Relaxed structures: MgO

Hydrostatic pressure was applied to MgO. The atoms and the lattice relaxed at each pressure.

MgO (Fm-3m), at 1.5 GPa, relaxed in r2SCAN (VASP):
{"group": "Fm-3m", "cell": {"a": 4.183}, "sites": [["Mg", "4a", 0, 0, 0], ["O", "4b", 0, 0, 0.5]]}

MgO (Fm-3m), at 4.5 GPa, relaxed in r2SCAN (VASP):
{"group": "Fm-3m", "cell": {"a": 4.16}, "sites": [["Mg", "4a", 0, 0, 0], ["O", "4b", 0, 0, 0.5]]}

MgO (Fm-3m), at 6 GPa, relaxed in PBE (GPAW):
{"group": "Fm-3m", "cell": {"a": 4.203}, "sites": [["Mg", "4a", 0, 0, 0], ["O", "4b", 0, 0, 0.5]]}
